Relaxed structures: Zr2Rh3Si

In Zr2Rh3Si, one Si atom in 4 was replaced by As, In or Sn. All runs used one cell of 24 atoms, in which the atoms and the lattice relaxed.

Zr2Rh3Si (R-3m), relaxed in PBEsol:
{"group": "R-3m", "cell": {"a": 5.286, "c": 11.594}, "sites": [["Rh", "9d", 0, 0.5, 0.5], ["Si", "3a", 0, 0, 0], ["Zr", "6c", 0, 0, 0.3739]]}

Zr2Rh3Si (R-3m), relaxed in r2SCAN+SOC:
{"group": "R-3m", "cell": {"a": 5.322, "c": 11.655}, "sites": [["Rh", "9d", 0, 0.5, 0.5], ["Si", "3a", 0, 0, 0], ["Zr", "6c", 0, 0, 0.3731]]}

Zr2Rh3Si (R-3m), relaxed in HSE06:
{"group": "R-3m", "cell": {"a": 5.32, "c": 11.544}, "sites": [["Rh", "9d", 0, 0.5, 0.5], ["Si", "3a", 0, 0, 0], ["Zr", "6c", 0, 0, 0.3718]]}

Zr2Rh3Si (R-3m), relaxed in HSE12s:
{"group": "R-3m", "cell": {"a": 5.314, "c": 11.504}, "sites": [["Rh", "9d", 0, 0.5, 0.5], ["Si", "3a", 0, 0, 0], ["Zr", "6c", 0, 0, 0.3715]]}

As substituting for Si in Zr2Rh3Si (R-3m), 1 in 4, relaxed in r2SCAN:
{"group": "R-3m", "cell": {"a": 10.643, "c": 11.734}, "sites": [["As", "3a", 0, 0, 0], ["Rh", "18g", 0, 0.2511, 0.5], ["Rh", "18h", 0.0832, 0.1664, 0.1727], ["Si", "9e", 0, 0.5, 0], ["Zr", "6c", 0, 0, 0.377], ["Zr", "18h", 0.0035, 0.5018, 0.3728]]}

As substituting for Si in Zr2Rh3Si (R-3m), 1 in 4, relaxed in PBEsol:
{"group": "R-3m", "cell": {"a": 10.57, "c": 11.67}, "sites": [["As", "3a", 0, 0, 0], ["Rh", "18g", 0, 0.2509, 0.5], ["Rh", "18h", 0.0833, 0.1666, 0.172], ["Si", "9e", 0, 0.5, 0], ["Zr", "6c", 0, 0, 0.3773], ["Zr", "18h", 0.0028, 0.5014, 0.3737]]}

As substituting for Si in Zr2Rh3Si (R-3m), 1 in 4, relaxed in r2SCAN+SOC:
{"group": "R-3m", "cell": {"a": 10.642, "c": 11.736}, "sites": [["As", "3a", 0, 0, 0], ["Rh", "18g", 0, 0.2511, 0.5], ["Rh", "18h", 0.0832, 0.1664, 0.1727], ["Si", "9e", 0, 0.5, 0], ["Zr", "6c", 0, 0, 0.3771], ["Zr", "18h", 0.0036, 0.5018, 0.3729]]}

As substituting for Si in Zr2Rh3Si (R-3m), 1 in 4, relaxed in HSE06:
{"group": "R-3m", "cell": {"a": 10.634, "c": 11.625}, "sites": [["As", "3a", 0, 0, 0], ["Rh", "18g", 0, 0.2513, 0.5], ["Rh", "18h", 0.0831, 0.1662, 0.1727], ["Si", "9e", 0, 0.5, 0], ["Zr", "6c", 0, 0, 0.3766], ["Zr", "18h", 0.0038, 0.5019, 0.3718]]}

As substituting for Si in Zr2Rh3Si (R-3m), 1 in 4, relaxed in HSE12s:
{"group": "R-3m", "cell": {"a": 10.622, "c": 11.582}, "sites": [["As", "3a", 0, 0, 0], ["Rh", "18g", 0, 0.2512, 0.5], ["Rh", "18h", 0.0831, 0.1662, 0.1725], ["Si", "9e", 0, 0.5, 0], ["Zr", "6c", 0, 0, 0.3761], ["Zr", "18h", 0.0036, 0.5018, 0.3715]]}

In substituting for Si in Zr2Rh3Si (R-3m), 1 in 4, relaxed in r2SCAN:
{"group": "R-3m", "cell": {"a": 10.701, "c": 11.85}, "sites": [["In", "3a", 0, 0, 0], ["Rh", "18g", 0, 0.2521, 0.5], ["Rh", "18h", 0.0835, 0.167, 0.1812], ["Si", "9e", 0, 0.5, 0], ["Zr", "6c", 0, 0, 0.3796], ["Zr", "18h", 0.0088, 0.5044, 0.3704]]}

In substituting for Si in Zr2Rh3Si (R-3m), 1 in 4, relaxed in PBEsol:
{"group": "R-3m", "cell": {"a": 10.618, "c": 11.803}, "sites": [["In", "3a", 0, 0, 0], ["Rh", "18g", 0, 0.252, 0.5], ["Rh", "18h", 0.0835, 0.167, 0.1809], ["Si", "9e", 0, 0.5, 0], ["Zr", "6c", 0, 0, 0.3805], ["Zr", "18h", 0.0082, 0.5041, 0.3714]]}

In substituting for Si in Zr2Rh3Si (R-3m), 1 in 4, relaxed in r2SCAN+SOC:
{"group": "R-3m", "cell": {"a": 10.699, "c": 11.855}, "sites": [["In", "3a", 0, 0, 0], ["Rh", "18g", 0, 0.2521, 0.5], ["Rh", "18h", 0.0835, 0.167, 0.1812], ["Si", "9e", 0, 0.5, 0], ["Zr", "6c", 0, 0, 0.3797], ["Zr", "18h", 0.0087, 0.5044, 0.3706]]}

In substituting for Si in Zr2Rh3Si (R-3m), 1 in 4, relaxed in HSE06:
{"group": "R-3m", "cell": {"a": 10.702, "c": 11.741}, "sites": [["In", "3a", 0, 0, 0], ["Rh", "18g", 0, 0.2525, 0.5], ["Rh", "18h", 0.0834, 0.1669, 0.182], ["Si", "9e", 0, 0.5, 0], ["Zr", "6c", 0, 0, 0.3779], ["Zr", "18h", 0.0094, 0.5047, 0.3691]]}

In substituting for Si in Zr2Rh3Si (R-3m), 1 in 4, relaxed in HSE12s:
{"group": "R-3m", "cell": {"a": 10.694, "c": 11.693}, "sites": [["In", "3a", 0, 0, 0], ["Rh", "18g", 0, 0.2524, 0.5], ["Rh", "18h", 0.0835, 0.167, 0.1821], ["Si", "9e", 0, 0.5, 0], ["Zr", "6c", 0, 0, 0.377], ["Zr", "18h", 0.0091, 0.5046, 0.3687]]}

Sn substituting for Si in Zr2Rh3Si (R-3m), 1 in 4, relaxed in r2SCAN:
{"group": "R-3m", "cell": {"a": 10.694, "c": 11.861}, "sites": [["Rh", "18g", 0, 0.252, 0.5], ["Rh", "18h", 0.0836, 0.1671, 0.1807], ["Si", "9e", 0, 0.5, 0], ["Sn", "3a", 0, 0, 0], ["Zr", "6c", 0, 0, 0.3805], ["Zr", "18h", 0.0088, 0.5044, 0.371]]}

Sn substituting for Si in Zr2Rh3Si (R-3m), 1 in 4, relaxed in PBEsol:
{"group": "R-3m", "cell": {"a": 10.616, "c": 11.808}, "sites": [["Rh", "18g", 0, 0.2519, 0.5], ["Rh", "18h", 0.0836, 0.1671, 0.1803], ["Si", "9e", 0, 0.5, 0], ["Sn", "3a", 0, 0, 0], ["Zr", "6c", 0, 0, 0.381], ["Zr", "18h", 0.0083, 0.5041, 0.3718]]}

Sn substituting for Si in Zr2Rh3Si (R-3m), 1 in 4, relaxed in r2SCAN+SOC:
{"group": "R-3m", "cell": {"a": 10.692, "c": 11.865}, "sites": [["Rh", "18g", 0, 0.252, 0.5], ["Rh", "18h", 0.0835, 0.1671, 0.1807], ["Si", "9e", 0, 0.5, 0], ["Sn", "3a", 0, 0, 0], ["Zr", "6c", 0, 0, 0.3804], ["Zr", "18h", 0.0087, 0.5044, 0.3711]]}

Sn substituting for Si in Zr2Rh3Si (R-3m), 1 in 4, relaxed in HSE06:
{"group": "R-3m", "cell": {"a": 10.689, "c": 11.753}, "sites": [["Rh", "18g", 0, 0.2527, 0.5], ["Rh", "18h", 0.0833, 0.1666, 0.1817], ["Si", "9e", 0, 0.5, 0], ["Sn", "3a", 0, 0, 0], ["Zr", "6c", 0, 0, 0.3805], ["Zr", "18h", 0.0097, 0.5048, 0.3699]]}

Sn substituting for Si in Zr2Rh3Si (R-3m), 1 in 4, relaxed in HSE12s:
{"group": "R-3m", "cell": {"a": 10.68, "c": 11.707}, "sites": [["Rh", "18g", 0, 0.2526, 0.5], ["Rh", "18h", 0.0834, 0.1668, 0.1816], ["Si", "9e", 0, 0.5, 0], ["Sn", "3a", 0, 0, 0], ["Zr", "6c", 0, 0, 0.3795], ["Zr", "18h", 0.0093, 0.5046, 0.3696]]}
